Mg3Mn2O7 (Cmc21)

The starting structure is that of Ca3V2O7 (Cmc21), with V replaced by Mn, and Ca replaced by Mg.

VASP relaxed the atoms and the lattice in PBE+U, with PBE PAW potentials (O, Mg, Mn_pv), a 520 eV cutoff, Gaussian smearing of 0.05 eV, U = 3.9 eV on Mn d and 5×5×4 k-points along the computed cell's own vectors. r2SCAN was run once at that geometry, with no U, from the same starting spins. The spins are collinear and spin–orbit coupling is left out, so no moment has an orbital part. An atom's moment is the part within a sphere round it, so the atoms' moments needn't add up to the cell's. In a test, such moments on V to Ni lay typically 0.2 to 0.4 μB from measured ordered moments. In a test, a search of spin orders like the one below ended with antiparallel spins for three in four known antiferromagnets, and with parallel ones for seven in eight ferromagnets.

Computing times, on virtual CPUs of a shared Intel Xeon server
Method | k-points | Work | Runs | Total CPU time
PBE+U (VASP) | 5×5×4 | 1 cell of 24 atoms, relaxed | 4 | 1.7 h
r2SCAN (VASP) | 5×5×4 | 1 cell of 24 atoms, fixed geometry | 1 | 77 min
A total includes any relaxation, mostly from another method's geometry, and further runs for band edges, spin states, other properties or references, whose cells and meshes can differ.

The PBE+U formation energy is against the pure elements, each relaxed by the same method but with no U on Mn. It includes the fitted corrections of Wang et al. (2021) that the Materials Project uses: −0.687 eV for each O and −1.668 eV for each Mn. In a test on known compounds, such values lay typically 0.05 eV per atom from measured enthalpies, and over 0.18 in one case of ten. It doesn't show whether the crystal is stable against other compounds.

The crystal is orthorhombic (Cmc21). Its 24-atom cell in fractional coordinates:
a, b, c = 9.203, 9.203, 5.265 Å; α, β, γ = 90°, 90°, 31.86°
O 0.0719 0.3358 0.2995
O 0.9281 0.6642 0.7995
O 0.3358 0.0719 0.7995
O 0.6642 0.9281 0.2995
O 0.6913 0.5779 0.9521
O 0.3087 0.4221 0.4521
O 0.5779 0.6913 0.4521
O 0.4221 0.3087 0.9521
O 0.1421 0.011 0.0623
O 0.8579 0.989 0.5623
O 0.6204 0.3796 0.1884
O 0.3796 0.6204 0.6884
O 0.989 0.8579 0.0623
O 0.011 0.1421 0.5623
Mg 0.235 0.765 0.3138
Mg 0.765 0.235 0.8138
Mg 0.4378 0.9507 0.1753
Mg 0.5622 0.0493 0.6753
Mg 0.0493 0.5622 0.1753
Mg 0.9507 0.4378 0.6753
Mn 0.6461 0.1468 0.2496
Mn 0.3539 0.8532 0.7496
Mn 0.1468 0.6461 0.7496
Mn 0.8532 0.3539 0.2496

Spin moments in μB, in the same order of atoms:
PBE+U: −0.04 −0.04 −0.04 −0.04 −0.08 −0.08 −0.08 −0.08 −0.06 −0.06 −0.04 −0.04 −0.06 −0.06 0.00 0.00 0.00 0.00 0.00 0.00 3.14 3.14 3.14 3.14
r2SCAN: 0.01 0.01 0.01 0.01 −0.01 −0.01 −0.01 −0.01 0.00 0.00 0.02 0.02 0.00 0.00 0.00 0.00 0.01 0.01 0.01 0.01 2.90 2.90 2.90 2.90

Net spin moment of the 24-atom cell: PBE+U gives 12.00 μB, r2SCAN gives 12.00 μB
Formation energy: PBE+U gives −2.444 eV/atom
Volume: PBE+U gives 9.81 Å³ per atom

In PBE+U the state given has parallel spins, and a gap at the computed k-points. Its spins started with sizes of 5 μB on Mn. The crystal was first relaxed from a start with parallel spins, and two other patterns of signs were then tried at that geometry. The first state is the one given. The nearest other had antiparallel spins that cancel, and lay 9 meV per atom of Mn above it. So small a difference leaves the true order open. The relaxation kept the symmetry of the atoms and their starting spins. Any distortions of under 0.02 Å were then averaged out.